Computed properties of In2Ga4AsN3Sb2 (P1)

This crystal was modelled from InGa2As2Sb (Cm; itself made from GaAs by substitution) by replacing 75% of the As by N in an ordered pattern.

Our DFT code relaxed the cell in r2SCAN, with our DFT code's soft PAW datasets, plane waves to 500 eV, Gaussian smearing of 0.1 eV. A copy was also relaxed with PBEsol (our DFT code).

Computing times, on virtual CPUs of a shared AMD EPYC server
Method | k-points | One run
r2SCAN (our DFT code) | 5×5×5 | 3.8 min on 1 CPU
r2SCAN (VASP) | 5×5×5 | not given
PBEsol (our DFT code) | 5×5×5 | 2.1 min on 1 CPU
TASK (VASP) | 5×5×5 | not given
HSE12 (our DFT code) | 3×3×3 | 92 s on 2 CPUs
HSE06 (our DFT code) | 5×5×5 | 3.1 min on 6 CPUs
One run is the wall time to compute the 12-atom cell from scratch, at fixed geometry with those k-points, plus any analysis of its bands, orbitals and charges, which differs between methods.

The density of states is a broadened average over interpolated bands, and can be 20% or more from the value at the Fermi level itself.

The crystal is triclinic (P1). Its primitive cell in extended XYZ format, in Å:
12
Lattice="6.183 -1.9022 -0.0039 3.939 1.925 4.9413 -2.2525 -3.8105 4.929" pbc="T T T"
Ga 4.771 -3.795 7.788
Ga 0.375 -1.888 2.843
Ga 1.443 -3.56 6.836
Ga 7.498 -2.148 6.785
N 3.366 -3.771 6.342
N 3.169 -0.007 6.246
N 6.821 -3.802 7.727
As 2.794 -1.908 2.778
In 9.703 0.015 5.054
In 3.673 -1.881 5.202
Sb 6.312 -1.874 4.48
Sb 0.098 -3.815 4.514

Property | Method and value
Formation energy (eV/atom) | r2SCAN gives −0.099, PBEsol gives −0.029
Volume per atom (Å³) | r2SCAN gives 19.44, PBEsol gives 19.25
Density of states within 0.4 eV of E_F (states/eV per atom) | r2SCAN gives 0.09, PBEsol gives 0.15

It has no band gap in r2SCAN. It has none in HSE06 either.

Its r2SCAN energy of mixing from InGa2As2Sb and InGa2N2Sb in the Cm structure is +19 meV/atom.